Relaxed structures from a DFT study of interstitial P in Ga2O3 (C2/m)

They can include metastable forms and reference structures, such as a clean host or a free molecule. Learned potentials proposed many of the starting structures, and made any amorphous part.

A periodic cell (Ga32O48P, charge -3), relaxed in r2SCAN:
81
Lattice="7.5168 1.5199 -5.6385 -6.1282 7.5993 -0.0024 4.7396 7.5993 5.6432" pbc="T T T"
O 3.419 6.006 -5.254
Ga 5.353 6.037 -4.585
Ga 5.171 2.971 -4.524
O 1.038 7.572 -4.234
Ga 2.086 6.093 -3.971
Ga 2.042 9.151 -3.982
O 6.643 2.589 -3.457
O 4.504 1.371 -3.416
O 4.892 4.569 -3.395
O 5.123 7.519 -3.381
O 2.613 3.119 -2.253
O 2.601 6.122 -2.217
O 8.692 7.566 -2.236
O 2.656 9.127 -2.188
O 2.571 12.12 -2.227
Ga -0.555 9.23 -1.891
Ga 5.519 4.556 -1.668
Ga -0.656 6.123 -1.687
Ga 5.394 10.646 -1.664
Ga 5.458 7.585 -1.598
O 6.446 9.138 -1.497
O 0.337 4.593 -1.438
O 6.479 6.079 -1.37
O 0.339 7.668 -1.445
O 6.421 12.144 -1.336
Ga 2.44 1.554 -1.186
Ga 8.36 6.058 -1.078
Ga 8.32 9.087 -1.08
O 0.299 10.672 -1.055
Ga 2.251 4.623 -1.028
Ga 2.262 7.637 -1.032
Ga 2.236 10.624 -1.018
O 4.206 4.672 -0.374
O -1.942 6.011 -0.364
O -1.952 9.153 -0.411
O 4.111 13.682 -0.366
O 4.132 7.595 -0.314
O 10.137 9.083 -0.339
O 4.104 10.682 -0.329
P 0.509 1.559 -0.08
O 2.024 6.148 0.294
O 8.144 7.548 0.281
O 8.128 10.65 0.331
O 2.033 12.221 0.327
O 2.106 9.126 0.402
O 2.269 3.491 0.504
O -3.933 7.171 0.595
Ga 3.955 6.073 1.039
Ga -2.104 10.675 1.033
Ga 3.9 12.193 1.044
Ga 3.878 15.208 1.043
Ga -2.158 7.543 1.089
O 5.947 9.113 1.078
O -0.249 7.595 1.337
Ga 3.938 9.121 1.339
O -0.254 4.51 1.399
O 5.88 6.116 1.408
O 5.806 12.165 1.408
O -0.243 10.652 1.499
Ga 0.821 2.993 1.601
Ga 0.73 6.048 1.628
Ga 6.798 10.638 1.639
Ga 6.887 7.632 1.662
Ga 0.742 9.113 1.661
Ga 0.761 12.192 1.693
O 3.726 4.582 2.249
O 3.352 7.415 2.222
O -2.52 9.127 2.175
O 3.313 10.847 2.224
O 3.531 13.708 2.202
O 4.735 9.144 3.146
O 1.191 9.106 3.44
O 1.126 12.189 3.486
O 1.165 15.147 3.453
Ga 4.028 7.647 4.006
Ga 4.042 10.649 4.006
Ga -2.028 12.19 4.012
O -1.084 13.72 4.315
Ga 0.816 10.633 4.598
Ga 0.825 13.665 4.693
O 2.647 10.64 5.303

A periodic cell (Ga32O48P, charge -1), relaxed in r2SCAN:
81
Lattice="7.5168 1.5199 -5.6385 -6.1282 7.5993 -0.0024 4.7396 7.5993 5.6432" pbc="T T T"
O 3.398 6.093 -5.29
Ga 5.332 6.041 -4.651
Ga 5.246 3.053 -4.582
O 7.144 3.092 -4.397
O 1.021 7.534 -4.382
Ga 1.953 9.114 -4.347
Ga 8.237 4.525 -3.963
Ga 2.105 6.095 -3.944
O 5.13 7.499 -3.523
O 4.968 1.51 -3.448
O 4.906 4.566 -3.443
P 2.676 9.118 -2.257
O 2.559 3.011 -2.227
O 2.558 5.975 -2.175
O 8.693 7.626 -2.207
O 2.543 12.254 -2.197
O 4.229 9.127 -2.084
Ga 5.362 4.617 -1.674
Ga -0.732 6.043 -1.685
Ga 5.374 7.668 -1.655
Ga -0.712 9.118 -1.674
Ga 5.376 10.596 -1.661
Ga 5.397 13.671 -1.647
O 0.273 4.531 -1.38
O 6.379 6.117 -1.358
O 0.234 7.566 -1.379
O 0.211 10.685 -1.387
O 6.382 12.148 -1.358
O 6.497 9.131 -1.308
Ga 2.233 1.492 -1.107
Ga 8.293 6.141 -1.051
Ga 2.17 4.487 -1.031
Ga 8.338 9.141 -1.041
Ga 2.119 7.433 -0.895
Ga 2.101 10.803 -0.91
O -2.05 6.053 -0.4
O -2.043 9.11 -0.402
O 10.201 9.126 -0.352
O 4.049 13.698 -0.362
O 4.057 4.549 -0.344
O 4.1 7.492 -0.216
O 4.106 10.754 -0.222
O -4.058 7.587 0.227
O 2.03 2.996 0.341
O 1.977 6.007 0.397
O 8.141 7.61 0.361
O 8.139 10.653 0.385
O 1.994 12.233 0.378
O 2.007 9.128 0.471
Ga -2.169 10.676 0.988
Ga 3.868 15.179 1.037
Ga 3.896 6.08 1.091
Ga -2.198 7.597 1.061
Ga 3.87 9.131 1.071
Ga 3.93 12.166 1.072
O -0.277 4.503 1.333
O -0.265 10.673 1.334
O 5.806 6.081 1.417
O -0.289 7.601 1.352
O 5.781 9.131 1.402
O 5.826 12.191 1.418
Ga 6.779 7.613 1.629
Ga 0.624 6.052 1.692
Ga 0.655 9.132 1.723
Ga 6.779 10.651 1.656
Ga 0.683 12.184 1.688
O -2.387 9.222 2.112
O 3.558 4.562 2.212
O 3.496 7.599 2.24
O 3.518 13.668 2.198
O 3.532 10.654 2.255
O 1.158 12.145 3.445
O 1.195 15.182 3.371
O 1.164 9.15 3.472
Ga 4.006 7.586 3.97
Ga 4.016 10.605 4.008
O -1.1 13.678 4.249
O 5.039 9.089 4.255
Ga 0.759 10.649 4.616
Ga 0.829 13.673 4.55
O 2.656 10.643 5.279

A periodic cell (Ga32O48P, charge +1), relaxed in r2SCAN:
81
Lattice="7.5168 1.5199 -5.6385 -6.1282 7.5993 -0.0024 4.7396 7.5993 5.6432" pbc="T T T"
O 3.434 6.127 -5.215
Ga 5.329 5.941 -4.713
Ga 5.268 3.002 -4.596
Ga 1.904 8.964 -4.509
O 0.899 7.434 -4.371
O 7.189 2.981 -4.306
Ga 8.223 4.479 -3.944
Ga 2.044 6.038 -3.947
O 4.904 1.5 -3.45
O 4.951 4.548 -3.443
O 4.599 7.92 -3.103
P 3.106 8.474 -2.705
O 3.278 9.968 -2.329
O 2.57 3.007 -2.222
O 2.548 5.902 -2.19
O 8.656 7.646 -2.197
O 2.527 12.281 -2.185
Ga 5.429 4.537 -1.667
Ga -0.642 9.109 -1.718
Ga 5.323 10.683 -1.673
Ga -0.708 6.048 -1.637
Ga 5.413 13.725 -1.598
O 0.374 10.629 -1.475
O 6.406 6.076 -1.387
O 0.301 7.563 -1.401
Ga 5.511 7.63 -1.419
O 0.262 4.523 -1.313
O 6.402 9.195 -1.329
O 6.376 12.186 -1.329
Ga 2.252 1.503 -1.129
Ga 8.324 6.139 -1.05
Ga 8.314 9.168 -1.067
Ga 2.185 4.462 -1.019
Ga 2.177 7.437 -0.915
Ga 2.218 10.788 -0.931
O -1.975 9.148 -0.429
O 10.179 9.137 -0.359
O 4.114 4.545 -0.342
O 4.033 13.685 -0.347
O -2.014 6.057 -0.236
O 4.154 7.559 -0.187
O 4.13 10.716 -0.201
O -4.015 7.654 0.184
O 8.1 7.621 0.334
O 2.028 9.121 0.29
O 2.049 3.014 0.382
O 2.035 6.014 0.39
O 8.133 10.659 0.355
O 2.023 12.215 0.384
Ga -2.128 7.719 0.925
Ga -2.138 10.708 1.024
Ga 3.943 6.071 1.113
Ga 3.889 9.138 1.094
Ga 3.91 12.164 1.103
Ga 3.785 15.144 1.063
O -0.274 7.547 1.348
O -0.216 10.68 1.289
O -0.35 4.516 1.43
O 5.835 6.071 1.434
O 5.794 9.111 1.433
O 5.793 12.135 1.429
Ga 0.678 9.116 1.632
Ga 0.689 6.019 1.683
Ga 6.802 7.603 1.67
Ga 6.799 10.628 1.656
Ga 0.731 12.175 1.714
O -2.245 9.19 2.119
O 3.467 7.602 2.224
O 3.595 4.577 2.251
O 3.474 10.63 2.254
O 3.458 13.637 2.265
O 1.13 9.143 3.41
O 1.262 15.168 3.386
O 1.16 12.154 3.494
Ga 3.972 7.617 3.957
Ga 4.036 10.602 3.985
O 5.04 9.089 4.27
O -1.095 13.742 4.342
Ga 0.752 10.622 4.593
Ga 0.849 13.692 4.559
O 2.666 10.597 5.261

A periodic cell (Ga32O48P, charge +3), relaxed in r2SCAN:
81
Lattice="7.5168 1.5199 -5.6385 -6.1282 7.5993 -0.0024 4.7396 7.5993 5.6432" pbc="T T T"
O 3.457 6.132 -5.285
Ga 5.363 5.957 -4.72
Ga 1.919 8.988 -4.66
Ga 5.276 3.019 -4.589
O 0.868 7.512 -4.369
O 7.201 2.948 -4.256
Ga 1.96 6.052 -4.198
Ga 8.196 4.463 -3.921
O 4.869 1.529 -3.437
O 4.949 4.58 -3.446
O 4.781 7.848 -3.148
P 3.211 8.042 -3.023
O 2.713 6.618 -2.471
O 2.584 3.101 -2.187
O 8.698 7.605 -2.192
O 2.592 12.119 -2.183
O 2.782 9.021 -1.907
Ga 5.411 4.56 -1.666
Ga -0.686 6.09 -1.65
Ga -0.659 9.153 -1.717
Ga 5.406 10.695 -1.635
O 0.355 4.592 -1.375
O 6.441 6.068 -1.389
O 0.319 7.617 -1.386
O 0.345 10.657 -1.418
Ga 5.551 7.631 -1.35
O 6.445 9.192 -1.323
O 6.404 12.218 -1.323
Ga 2.28 1.511 -1.184
Ga 8.359 6.069 -1.069
Ga 8.351 9.146 -1.044
Ga 2.195 10.721 -0.923
Ga 2.163 4.417 -0.849
Ga 2.057 7.627 -0.652
O 4.049 4.614 -0.377
O -1.977 9.193 -0.395
O -1.979 6.066 -0.258
O 10.202 9.151 -0.348
O 4.088 10.65 -0.3
O 4.054 13.65 -0.344
O 4.079 7.571 -0.229
O -3.975 7.67 0.108
O 8.108 7.607 0.309
O 2.033 3 0.428
O 1.987 6.024 0.354
O 8.158 10.688 0.363
O 2.015 12.182 0.379
O 1.983 9.179 0.453
Ga -2.123 7.733 0.904
Ga 3.944 6.08 1.102
Ga 3.926 9.16 1.12
Ga -2.218 10.663 1.101
Ga 3.891 12.164 1.079
Ga 3.752 15.17 1.082
O -0.318 4.505 1.42
O 5.824 6.082 1.405
O -0.291 7.574 1.383
O 5.826 9.131 1.421
O -0.326 10.667 1.376
O 5.793 12.124 1.466
Ga 6.813 7.602 1.64
Ga 0.661 6.029 1.714
Ga 0.626 9.145 1.738
Ga 6.856 10.636 1.675
Ga 0.694 12.165 1.678
O 3.556 4.593 2.238
O 3.487 7.608 2.206
O -2.545 9.11 2.205
O 3.537 10.657 2.243
O 3.494 13.651 2.256
O 1.308 15.192 3.338
O 1.18 12.155 3.444
O 1.166 9.139 3.461
Ga 3.972 7.644 3.943
Ga 4.091 10.648 3.975
Ga -2.104 12.227 4.015
O 5.07 9.109 4.268
O -1.082 13.769 4.355
Ga 0.892 13.703 4.485
Ga 0.802 10.641 4.589
O 2.729 10.621 5.257

A periodic cell (Ga32O48P, charge +5), relaxed in r2SCAN:
81
Lattice="7.5168 1.5199 -5.6385 -6.1282 7.5993 -0.0024 4.7396 7.5993 5.6432" pbc="T T T"
O 3.396 6.109 -5.301
Ga 5.212 2.969 -4.553
Ga 5.181 6.187 -4.525
O 1.079 7.631 -4.268
O 7.08 3.089 -4.136
Ga 2.06 6.108 -3.982
Ga 2.035 9.195 -4.008
O 4.785 4.577 -3.485
O 4.843 1.462 -3.425
O 4.849 7.726 -3.406
O 2.774 12.164 -2.357
O 2.58 6.11 -2.214
O 8.736 7.599 -2.216
O 2.416 9.174 -2.201
O 2.552 3.033 -2.061
Ga 5.485 4.648 -1.845
Ga -0.628 8.955 -1.771
Ga 5.455 7.639 -1.68
Ga -0.723 5.957 -1.637
Ga 5.535 10.653 -1.519
Ga 5.513 13.711 -1.514
O 6.459 6.108 -1.417
O 6.482 9.133 -1.395
O 0.299 7.468 -1.333
O 6.486 12.184 -1.324
O 0.254 4.374 -1.193
O 0.106 10.628 -1.201
Ga 2.212 1.418 -1.133
Ga 2.233 4.648 -1.104
Ga 2.204 7.611 -1.069
Ga 8.336 6.154 -1.031
Ga 8.38 9.097 -1.017
Ga 2.185 10.574 -0.962
O 4.143 4.615 -0.388
O 4.114 7.602 -0.372
O -1.987 9.076 -0.368
O 4.1 10.627 -0.374
O -1.918 3.045 -0.301
O -2.057 6.112 -0.333
O 10.223 9.08 -0.301
O 4.098 13.662 -0.338
O 2.03 12.157 0.21
O 2.044 9.056 0.342
Ga -1.285 10.653 0.29
O 2.063 5.994 0.389
O 8.151 7.567 0.364
O -4.084 7.717 0.359
O 8.143 10.64 0.379
Ga -0.002 3.073 0.529
O 1.936 3.056 0.768
Ga 3.951 6.147 0.993
Ga -2.179 7.578 0.985
Ga 3.966 9.089 0.99
Ga 3.973 12.161 0.982
Ga 3.91 15.156 1.072
O 5.82 5.985 1.416
O -0.449 4.596 1.455
O -0.313 7.654 1.459
O 5.833 9.136 1.453
O 5.836 12.144 1.471
Ga 6.784 7.569 1.636
O -0.104 10.627 1.619
Ga 0.649 6.053 1.671
Ga 6.862 10.641 1.746
Ga 0.903 12.198 1.727
Ga 0.876 9.042 1.787
O 3.424 10.632 2.045
O 3.602 7.597 2.217
P -3.657 10.648 2.219
O 3.557 13.599 2.224
O -2.759 9.384 2.346
O 3.375 4.307 2.352
O 1.177 15.16 3.404
O 1.357 9.125 3.535
O 1.339 12.141 3.495
Ga 3.828 10.598 3.754
Ga 4.013 7.633 4.017
O -1.063 13.721 4.22
O 4.976 9.237 4.437
Ga 0.831 13.667 4.58
Ga 0.846 10.639 4.657

A periodic cell (Ga32O48P, charge -2, atomic moments summing to 0.7 μB), relaxed in r2SCAN:
81
Lattice="7.5168 1.5199 -5.6385 -6.1282 7.5993 -0.0024 4.7396 7.5993 5.6432" pbc="T T T"
O 3.41 6.008 -5.247
Ga 5.32 6.048 -4.563
Ga 5.221 3.006 -4.524
O 1.039 7.579 -4.219
Ga 2.078 6.082 -3.952
Ga 2.058 9.122 -3.963
O 6.881 2.877 -3.631
O 4.722 1.454 -3.378
O 4.879 4.569 -3.393
O 5.092 7.529 -3.369
O 2.655 3.13 -2.267
O 2.585 12.123 -2.261
O 2.576 6.094 -2.191
O 8.701 7.576 -2.232
O 2.633 9.105 -2.177
Ga 5.485 4.562 -1.663
Ga -0.674 6.133 -1.684
Ga -0.582 9.179 -1.733
Ga 5.4 10.63 -1.663
Ga 5.457 7.584 -1.593
O 0.298 4.595 -1.424
O 6.472 6.075 -1.371
O 0.347 7.638 -1.408
O 6.446 9.129 -1.443
Ga 2.531 1.54 -1.268
O 6.413 12.133 -1.327
Ga 8.36 6.048 -1.111
Ga 8.33 9.092 -1.068
Ga 2.241 10.638 -1.06
O 0.303 10.664 -1.14
Ga 2.225 4.592 -0.998
Ga 2.263 7.614 -1.007
O 4.183 4.637 -0.355
O -1.971 6.032 -0.36
O -1.942 9.123 -0.372
O 4.107 13.688 -0.368
P 0.592 1.482 -0.269
O 4.129 7.586 -0.312
O 10.152 9.096 -0.323
O 4.099 10.662 -0.339
O 2.035 6.136 0.335
O 8.155 7.577 0.307
O 2.024 12.219 0.292
O 2.081 9.11 0.392
O 8.135 10.636 0.358
O 2.215 3.445 0.533
O -3.958 7.196 0.602
Ga 3.959 6.073 1.049
Ga 3.898 12.207 0.995
Ga 3.886 15.211 1.048
Ga -2.165 7.541 1.105
Ga -2.148 10.689 1.075
O 5.884 9.103 1.182
Ga 3.91 9.137 1.269
O -0.295 4.495 1.385
O 5.878 6.068 1.395
O -0.257 7.573 1.357
O 5.788 12.162 1.413
O -0.258 10.64 1.477
Ga 0.689 2.916 1.562
Ga 0.712 6.013 1.636
Ga 6.853 7.589 1.63
Ga 6.786 10.642 1.643
Ga 0.727 9.1 1.667
Ga 0.776 12.157 1.687
O 3.262 10.831 2.137
O 3.485 7.489 2.231
O -2.521 9.117 2.185
O 3.534 13.704 2.196
O 3.7 4.6 2.258
O 4.731 9.297 3.324
O 1.188 9.107 3.447
O 1.24 15.122 3.394
O 1.165 12.16 3.487
Ga 3.873 10.789 3.912
Ga 4.056 7.64 4.038
Ga -2.031 12.176 4.012
O -1.06 13.688 4.291
Ga 0.793 10.622 4.619
Ga 0.829 13.666 4.675
O 2.656 10.632 5.318

A periodic cell (Ga32O48P, atomic moments summing to 0.7 μB), relaxed in r2SCAN:
81
Lattice="7.5168 1.5199 -5.6385 -6.1282 7.5993 -0.0024 4.7396 7.5993 5.6432" pbc="T T T"
O 3.408 6.101 -5.282
Ga 5.237 3.055 -4.586
Ga 5.335 6.039 -4.646
Ga 1.908 9.103 -4.481
O 7.136 3.092 -4.385
O 1.008 7.52 -4.381
Ga 8.246 4.514 -3.963
Ga 2.112 6.096 -3.944
O 4.961 1.51 -3.452
O 5.144 7.507 -3.514
O 4.893 4.565 -3.437
P 2.63 9.136 -2.356
O 2.568 3.036 -2.224
O 2.543 6.073 -2.156
O 8.689 7.607 -2.193
O 2.531 12.164 -2.176
O 4.146 9.122 -2.144
Ga 5.377 4.602 -1.676
Ga -0.71 6.052 -1.683
Ga 5.381 7.646 -1.659
Ga -0.717 9.119 -1.683
Ga 5.377 10.607 -1.658
Ga 5.411 13.681 -1.634
O 0.288 4.537 -1.376
O 0.27 7.586 -1.389
O 0.237 10.669 -1.389
O 6.387 6.103 -1.35
O 6.463 9.125 -1.319
O 6.384 12.148 -1.345
Ga 2.244 1.506 -1.116
Ga 2.181 4.513 -1.034
Ga 8.3 6.112 -1.047
Ga 8.322 9.129 -1.033
Ga 2.102 7.463 -0.803
Ga 2.078 10.776 -0.821
O -2.029 6.062 -0.394
O -2.032 9.117 -0.397
O 10.205 9.122 -0.354
O 4.046 13.677 -0.363
O 4.062 4.56 -0.35
O 4.068 7.514 -0.25
O 4.075 10.732 -0.244
O -4.039 7.593 0.214
O 2.039 3 0.345
O 1.979 6.004 0.418
O 8.138 7.607 0.354
O 2 9.127 0.449
O 8.136 10.645 0.376
O 1.993 12.231 0.406
Ga -2.179 7.598 1.048
Ga -2.171 10.675 0.996
Ga 3.856 15.175 1.033
Ga 3.902 6.073 1.09
Ga 3.891 9.136 1.082
Ga 3.938 12.17 1.08
O -0.269 7.593 1.335
O -0.26 10.674 1.324
O -0.276 4.488 1.354
O 5.799 6.095 1.414
O 5.79 9.133 1.398
O 5.834 12.19 1.424
Ga 6.791 7.616 1.633
Ga 0.618 6.037 1.712
Ga 0.643 9.131 1.734
Ga 6.791 10.651 1.659
Ga 0.665 12.193 1.706
O -2.373 9.209 2.124
O 3.568 4.56 2.222
O 3.488 7.604 2.217
O 3.524 13.671 2.205
O 3.541 10.65 2.252
O 1.213 15.193 3.37
O 1.159 9.138 3.475
O 1.156 12.146 3.453
Ga 3.991 7.59 3.949
Ga 4.026 10.609 4.012
O 5.039 9.083 4.264
O -1.096 13.697 4.262
Ga 0.849 13.681 4.544
Ga 0.764 10.649 4.621
O 2.661 10.644 5.28

A periodic cell (Ga32O48P, charge +2, atomic moments summing to 0.7 μB), relaxed in r2SCAN:
81
Lattice="7.5168 1.5199 -5.6385 -6.1282 7.5993 -0.0024 4.7396 7.5993 5.6432" pbc="T T T"
O 3.431 6.148 -5.222
Ga 1.624 9.099 -5.034
Ga 5.339 5.971 -4.698
Ga 5.222 3.053 -4.528
O 7.127 3.035 -4.257
O 0.931 7.567 -4.282
Ga 8.219 4.491 -3.928
Ga 2.043 6.107 -3.935
O 4.869 1.518 -3.418
O 4.902 4.606 -3.413
O 4.696 7.933 -3.125
P 3.139 8.358 -2.848
O 3.031 9.839 -2.506
O 2.522 2.98 -2.211
O 2.49 5.877 -2.159
O 8.73 7.652 -2.158
O 2.57 12.27 -2.177
Ga 5.427 4.563 -1.652
Ga -0.632 9.118 -1.703
Ga 5.415 10.7 -1.666
Ga -0.697 6.021 -1.612
Ga 5.427 13.733 -1.577
O 6.445 6.079 -1.365
O 0.298 7.559 -1.389
Ga 5.561 7.637 -1.416
O 0.348 10.651 -1.448
O 0.238 4.476 -1.287
O 6.451 9.199 -1.324
O 6.423 12.21 -1.33
Ga 2.285 1.488 -1.094
Ga 2.161 4.427 -0.996
Ga 8.365 6.13 -1.024
Ga 8.343 9.167 -1.014
Ga 2.208 10.772 -0.988
Ga 2.147 7.387 -0.919
O -1.971 9.132 -0.4
O 4.115 4.531 -0.324
O 4.12 7.552 -0.282
O 10.257 9.144 -0.317
O 4.118 10.674 -0.306
O 4.071 13.687 -0.303
O -1.999 6.088 -0.213
O 2.032 9.112 0.226
O -4.062 7.633 0.255
O 2.047 2.993 0.395
O 2.023 5.98 0.4
O 8.124 7.625 0.363
O 8.138 10.653 0.368
O 2.047 12.188 0.39
Ga -2.072 7.725 0.954
Ga 3.904 9.139 1.003
Ga 3.947 6.037 1.056
Ga -2.135 10.698 1.064
Ga 3.927 12.148 1.094
Ga 3.792 15.141 1.135
O -0.21 10.66 1.339
O 5.831 6.088 1.43
O -0.231 7.568 1.39
O 5.791 9.109 1.419
O 5.811 12.172 1.4
O -0.345 4.538 1.473
Ga 0.751 9.122 1.643
Ga 0.717 6.028 1.724
Ga 6.814 7.612 1.694
Ga 6.784 10.646 1.661
Ga 0.731 12.183 1.705
O 3.421 7.6 2.1
O -2.321 9.178 2.155
O 3.533 10.592 2.23
O 3.619 4.589 2.271
O 3.494 13.622 2.284
O 1.206 9.132 3.432
O 1.253 15.164 3.419
O 1.17 12.178 3.488
Ga 3.849 7.598 3.816
Ga 4.025 10.552 3.996
O 4.989 8.986 4.368
O -1.138 13.809 4.392
Ga 0.791 10.635 4.59
Ga 0.866 13.688 4.593
O 2.662 10.617 5.279

A periodic cell (Ga32O48P, charge +4, atomic moments summing to 0.8 μB), relaxed in r2SCAN:
81
Lattice="7.5168 1.5199 -5.6385 -6.1282 7.5993 -0.0024 4.7396 7.5993 5.6432" pbc="T T T"
O 3.427 6.187 -5.281
Ga 1.391 9.149 -5.118
Ga 5.333 6.057 -4.648
Ga 5.184 3.142 -4.52
O 7.072 3.071 -4.181
O 0.955 7.648 -4.132
Ga 8.168 4.533 -3.97
Ga 2.037 6.151 -4.003
O 4.785 1.533 -3.483
O 4.848 4.681 -3.403
P 3.862 9.119 -3.419
O 4.756 7.85 -3.287
O 4.77 10.375 -3.287
O 2.775 9.122 -2.357
O 2.581 3.073 -2.219
O 2.422 6.132 -2.199
O 2.616 12.155 -2.22
O 8.878 7.604 -2.1
Ga -0.633 5.916 -1.766
Ga -0.645 9.205 -1.841
Ga 5.454 4.594 -1.676
Ga 5.404 13.713 -1.623
Ga 5.539 7.608 -1.513
Ga 5.518 10.671 -1.514
O 6.487 6.087 -1.392
O 0.337 10.666 -1.421
O 6.457 12.201 -1.418
O 0.298 4.425 -1.338
O 6.489 9.141 -1.319
O 0.108 7.585 -1.194
Ga 2.235 1.61 -1.109
Ga 2.2 4.57 -1.071
Ga 8.384 6.055 -1.018
Ga 2.178 7.533 -0.96
Ga 8.366 9.12 -0.977
Ga 2.211 10.712 -1.032
O 4.112 4.563 -0.371
O -1.99 6.03 -0.364
O 4.1 7.585 -0.372
O -1.986 9.182 -0.39
O 10.339 9.121 -0.288
O 4.101 10.62 -0.338
O 4.098 13.641 -0.3
O 2.031 9.119 0.207
O 2.04 6.013 0.34
Ga -1.298 7.615 0.307
O 8.135 10.667 0.345
O 2.058 2.955 0.383
O 8.143 7.597 0.378
O 2.025 12.13 0.359
O -4.189 7.604 0.765
Ga 3.96 6.047 0.99
Ga 3.969 9.119 0.98
Ga -2.18 10.707 0.99
Ga 3.909 12.116 1.072
Ga 3.826 15.127 1.095
O -0.308 10.547 1.414
O 5.816 12.188 1.375
O -0.316 4.612 1.466
O 5.829 6.094 1.453
O 5.831 9.1 1.47
O -0.097 7.589 1.627
Ga 0.658 12.129 1.634
Ga 6.863 7.598 1.747
Ga 0.908 9.165 1.73
Ga 6.798 10.663 1.659
Ga 0.876 5.999 1.789
O 3.418 7.591 2.042
O 3.599 4.558 2.218
O 3.553 10.559 2.22
O 3.453 13.619 2.216
O 1.181 12.118 3.405
O 1.341 9.101 3.501
O 1.168 15.191 3.578
Ga 3.822 7.556 3.754
Ga 4.012 10.514 4.004
O 4.993 8.931 4.449
O -1.15 13.798 4.439
Ga 0.827 13.577 4.511
Ga 0.833 10.629 4.586
O 2.684 10.667 5.317

A periodic cell (Ga32O48P, charge +3), relaxed in r2SCAN:
81
Lattice="7.5168 1.5199 -5.6385 -6.1282 7.5993 -0.0024 4.7396 7.5993 5.6432" pbc="T T T"
O 3.402 6.072 -5.22
Ga 5.357 2.937 -4.704
Ga 5.284 6.124 -4.597
O 1.077 7.584 -4.313
O 7.21 3.052 -4.234
Ga 8.184 4.576 -3.938
Ga 2.058 6.093 -3.926
Ga 2.035 9.1 -3.943
O 4.998 1.458 -3.527
O 4.951 7.575 -3.402
O 4.669 4.466 -3.343
O 2.624 3.281 -2.291
O 8.769 7.645 -2.265
O 2.674 9.058 -2.231
O 2.719 12.188 -2.23
P 4.218 3.615 -2.136
O 2.442 6.075 -2.138
Ga -0.82 6.197 -1.697
Ga -0.71 9.264 -1.698
Ga 5.423 7.505 -1.628
Ga 5.476 10.604 -1.642
O 0.116 4.618 -1.397
O 6.534 6.045 -1.432
O 0.235 7.681 -1.393
O 6.415 9.063 -1.363
O 0.541 10.648 -1.355
O 6.424 12.17 -1.42
Ga 8.426 6.155 -1.136
Ga 8.332 9.134 -1.117
Ga 2.385 10.594 -1.144
Ga 2.16 7.631 -1.036
Ga 2.159 1.457 -0.947
Ga 1.889 4.701 -0.917
O 4.184 4.471 -0.755
Ga 6.141 4.564 -0.427
O 10.23 9.132 -0.424
O 4.107 13.674 -0.374
O -2.073 6.139 -0.309
O 4.096 7.517 -0.304
O -2.094 9.133 -0.29
O 4.136 10.647 -0.321
O -2.058 3.016 -0.24
O 2.005 3.124 0.305
O 8.171 7.614 0.298
O 2.076 9.089 0.349
O 8.143 10.613 0.326
O 2.005 6.081 0.407
O -4.146 7.606 0.384
O 1.953 12.188 0.355
Ga 3.921 12.178 1.034
Ga 3.913 15.168 1.003
Ga -2.22 7.591 1.089
Ga 3.903 9.138 1.072
Ga -2.278 10.564 1.117
Ga 3.857 6.198 1.158
O -0.255 10.81 1.24
O 5.885 5.953 1.255
O -0.345 4.556 1.386
O -0.317 7.669 1.38
O 5.812 9.089 1.424
O 5.798 12.177 1.373
Ga 6.735 10.637 1.508
Ga 6.867 7.572 1.623
Ga 0.706 9.186 1.609
Ga 0.602 6.119 1.67
Ga 0.918 12.181 1.926
O 3.61 4.574 2.108
O -2.59 9.107 2.248
O 3.479 10.671 2.2
O 3.451 13.672 2.174
O 3.57 7.659 2.258
O 1.13 9.19 3.403
O 1.126 15.214 3.432
O 1.3 12.165 3.632
Ga -2.093 12.161 3.936
Ga 4.107 7.64 4.003
Ga 3.913 10.666 3.981
O -1.073 13.673 4.183
O 5.051 9.216 4.254
Ga 0.776 10.622 4.682
Ga 0.782 13.712 4.692

A periodic cell (Ga32O48P, charge +1), relaxed in r2SCAN:
81
Lattice="7.5168 1.5199 -5.6385 -6.1282 7.5993 -0.0024 4.7396 7.5993 5.6432" pbc="T T T"
O 3.443 6.092 -5.277
Ga 5.271 3.039 -4.616
Ga 5.352 6.015 -4.587
O 7.162 3.029 -4.306
O 1.083 7.581 -4.265
Ga 2.03 9.115 -4.188
Ga 2.115 6.075 -3.983
Ga 8.337 4.445 -3.936
O 4.927 1.506 -3.505
O 5.027 7.579 -3.512
O 4.922 4.54 -3.434
P 3.846 10.715 -2.888
O 2.914 9.37 -2.478
O 2.614 3.03 -2.263
O 2.592 6.113 -2.205
O 8.66 7.616 -2.192
O 2.247 12.225 -1.998
Ga -0.673 9.115 -1.779
Ga 5.488 4.611 -1.706
Ga -0.613 6.094 -1.695
Ga 5.364 7.675 -1.71
O 0.397 7.638 -1.479
O 0.342 4.566 -1.391
O 6.373 9.185 -1.355
O 0.271 10.629 -1.384
O 6.344 6.179 -1.319
O 6.43 12.21 -1.313
Ga 5.388 10.728 -1.248
Ga 2.235 1.499 -1.136
Ga 2.24 4.535 -1.104
Ga 8.301 9.144 -1.072
Ga 8.252 6.172 -0.958
Ga 2.205 7.513 -0.923
Ga 2.039 10.784 -0.735
O -1.995 9.069 -0.51
O 4.136 4.589 -0.404
O -1.988 5.998 -0.45
O 4.043 7.668 -0.371
O 10.191 9.121 -0.381
O 4.044 13.682 -0.342
O 3.969 10.675 -0.041
O 2.087 3.047 0.218
O -4.07 7.55 0.254
O 1.962 9.119 0.31
O 8.129 10.649 0.327
O 2.051 6.032 0.365
O 8.122 7.641 0.355
O 1.956 12.235 0.533
Ga -2.088 7.432 0.799
Ga -2.145 10.661 0.809
Ga 3.91 15.198 0.996
Ga 3.899 6.063 1.057
Ga 3.863 9.144 1.175
Ga 3.86 12.174 1.221
O -0.222 7.501 1.251
O -0.318 10.614 1.341
O -0.234 4.438 1.371
O 5.759 6.1 1.406
O 5.786 9.138 1.391
O 5.806 12.171 1.41
Ga 6.784 7.611 1.642
Ga 0.712 5.975 1.679
Ga 0.625 9.068 1.668
Ga 6.815 10.645 1.652
Ga 0.577 12.17 1.749
O -2.346 8.924 1.882
O 3.544 4.472 2.165
O 3.49 7.585 2.203
O 3.553 13.74 2.226
O 3.478 10.637 2.365
O 1.135 9.128 3.416
O 1.162 15.157 3.389
O 1.135 12.147 3.462
Ga 4.009 7.598 3.966
Ga -2.16 12.15 3.962
Ga 4.074 10.635 4.083
O -1.147 13.664 4.244
O 5.052 9.088 4.263
Ga 0.817 10.643 4.603
Ga 0.771 13.654 4.563
O 2.688 10.625 5.312
